SrTi2Mn2O9 (Pmmn)

The starting structure is that of BaTi4O9 (Pmmn), with the Ti on one of its sites replaced by Mn, and Ba replaced by Sr.

Method
VASP relaxed the atoms and the lattice in PBE+U, with PBE PAW potentials (O, Ti_pv, Mn_pv, Sr_sv), a 520 eV cutoff, Gaussian smearing of 0.05 eV, U = 3.9 eV on Mn d and 6×2×4 k-points along the computed cell's own vectors. r2SCAN was run once at that geometry, with no U, from the same starting spins. The spins are collinear and spin–orbit coupling is left out, so no moment has an orbital part. An atom's moment is the part within a sphere round it, so the atoms' moments needn't add up to the cell's. In a test, such moments on V to Ni lay typically 0.2 to 0.4 μB from measured ordered moments. In a test, a search of spin orders like the one below ended with antiparallel spins for three in four known antiferromagnets, and with parallel ones for seven in eight ferromagnets.

Computing times, on virtual CPUs of a shared Intel Xeon server
Method | k-points | Work | Runs | Total CPU time
PBE+U (VASP) | 6×2×4 | 1 cell of 28 atoms, relaxed | 5 | 4.5 h
r2SCAN (VASP) | 6×2×4 | 1 cell of 28 atoms, fixed geometry | 1 | 1.8 h
A total includes any relaxation, mostly from another method's geometry, and further runs for band edges, spin states, other properties or references, whose cells and meshes can differ.

The PBE+U formation energy is against the pure elements, each relaxed by the same method but with no U on Mn. It includes the fitted corrections of Wang et al. (2021) that the Materials Project uses: −0.687 eV for each O and −1.668 eV for each Mn. In a test on known compounds, such values lay typically 0.05 eV per atom from measured enthalpies, and over 0.18 in one case of ten. It doesn't show whether the crystal is stable against other compounds.

Structure
The crystal is orthorhombic, Pmmn (No. 59, origin choice 1), with a = 3.788 Å, b = 14.350 Å, c = 6.189 Å. These and the sites are of the conventional cell, and the computed one has 28 atoms.

Element | Site | Position | Spin moment in PBE+U (μB) | Spin moment in r2SCAN (μB)
O | 2a | 0, 0, 0.3593 | −0.07 | 0.01
O | 4e | 0, 0.1542, 0.5493 | −0.04 | −0.01
O | 4e | 0, 0.0964, 0.9447 | −0.05 | 0.00
O | 4e | 0, 0.2540, 0.1554 | −0.03 | −0.01
O | 4e | 0, 0.3550, 0.7488 | −0.05 | 0.01
Ti | 4e | 0, 0.2134, 0.7983 | 0.03 | 0.03
Mn | 4e | 0, 0.1202, 0.2439 | 3.11 | 2.88
Sr | 2b | 0, 1/2, 0.3125 | 0.01 | 0.01

Results
Net spin moment of the 28-atom cell: PBE+U gives 12.00 μB, r2SCAN gives 12.00 μB
Formation energy: PBE+U gives −2.746 eV/atom
Volume: PBE+U gives 12.01 Å³ per atom

In PBE+U the state given has parallel spins, and a gap at the computed k-points. Its spins started with sizes of 0.6 μB on Ti and 5 μB on Mn. The crystal was first relaxed from a start with parallel spins, and two other patterns of signs were then tried at that geometry. The first state is the one given. The nearest other had antiparallel spins that cancel, and lay 3 meV per atom of Mn above it. So small a difference leaves the true order open. The relaxation kept the symmetry of the atoms and their starting spins. Any distortions of under 0.02 Å were then averaged out.